Crystal record: In4GaP4Bi (Imm2)

In4GaP4Bi was built from In4GaP4Sb (Imm2; itself made from InP by substitution) by replacing Sb by Bi.

Our DFT code relaxed the cell in r2SCAN, with our DFT code's soft PAW datasets, plane waves to 500 eV, Gaussian smearing of 0.1 eV. A copy was also relaxed with PBEsol (our DFT code), the machine-learned potential PET-MAD-S 1.6 and optB88-vdW (VASP).

Computing times, on virtual CPUs of a shared AMD EPYC server
Method | k-points | One run
r2SCAN (our DFT code) | 7×7×7 | 2.4 min on 1 CPU
PBEsol (our DFT code) | 7×7×7 | 94 s on 1 CPU
optB88-vdW (VASP) | 7×7×7 | not given
r2SCAN+SOC (our DFT code) | 7×7×7 | 3.1 min on 2 CPUs
HSE06 (our DFT code) | 7×7×7 | 2.5 min on 12 CPUs
PET-MAD-S 1.6 | n/a | under 1 s on 1 CPU
One run is the wall time to compute the 10-atom cell from scratch, at fixed geometry with those k-points, plus any analysis of its bands, orbitals and charges, which differs between methods.

The formation energy's elemental references include orthorhombic P. The density of states is a broadened average over interpolated bands, and can be 20% or more from the value at the Fermi level itself.

data_In4GaP4Bi
_symmetry_space_group_name_H-M 'Imm2'
_symmetry_Int_Tables_number 44
_cell_length_a 4.213
_cell_length_b 4.214
_cell_length_c 30.15
_cell_angle_alpha 90
_cell_angle_beta 90
_cell_angle_gamma 90
loop_
_atom_site_label
_atom_site_fract_x
_atom_site_fract_y
_atom_site_fract_z
P1 0.5 0 0.3469
P2 0 0.5 0.2645
P3 0 0.5 0.0415
P4 0 0.5 0.4442
Ga1 0 0 0.8058
In1 0 0 0.9927
In2 0 0 0.3957
In3 0 0 0.2155
In4 0 0 0.5903
Bi1 0.5 0 0.1529

Property | r2SCAN | PBEsol | PET-MAD-S 1.6 | optB88-vdW
Formation energy (eV/atom) | −0.266 | −0.125 | −0.282 | n/a
Volume per atom (Å³) | 26.76 | 26.41 | 26.66 | 27.52
Bulk modulus (GPa) | n/a | 60 | 60 | n/a
Density of states at E_F (states/eV per atom) | 0.06 | 0.08 | n/a | 0.10
Highest phonon at Γ (cm⁻¹) | 328 | 318 | 336 | n/a

It has no band gap in r2SCAN. It has none in HSE06 either.

At 0 K, r2SCAN finds no imaginary vibration at the zone centre.